Relaxed structures: BaWS4

In BaWS4, a fraction x of the Ba atoms was replaced by Ca. Every composition used one cell of 12 atoms with 2 of these sites, and the atoms and the lattice relaxed.

BaWS4 (I41/a), relaxed in r2SCAN+D3(BJ):
{"group": "I4_1/a", "origin": 2, "cell": {"a": 6.473, "c": 16.145}, "sites": [["Ba", "4b", 0, 0.25, 0.625], ["S", "16f", 0.1121, 0.0043, 0.7977], ["W", "4a", 0, 0.25, 0.125]]}

BaCaW2S8 (I-4), unstable to distortion according to a learned potential, relaxed in PBEsol:
{"group": "I-4", "cell": {"a": 6.257, "c": 15.571}, "sites": [["Ba", "2a", 0, 0, 0], ["Ca", "2c", 0, 0.5, 0.25], ["S", "8g", 0.1131, 0.2597, 0.4171], ["S", "8g", 0.1356, 0.7636, 0.8255], ["W", "2b", 0, 0, 0.5], ["W", "2d", 0, 0.5, 0.75]]}

BaCaW2S8 (I-4), unstable to distortion according to a learned potential, relaxed in r2SCAN+D3(BJ):
{"group": "I-4", "cell": {"a": 6.326, "c": 15.59}, "sites": [["Ba", "2a", 0, 0, 0], ["Ca", "2c", 0, 0.5, 0.25], ["S", "8g", 0.1154, 0.2561, 0.4177], ["S", "8g", 0.1377, 0.7592, 0.825], ["W", "2b", 0, 0, 0.5], ["W", "2d", 0, 0.5, 0.75]]}
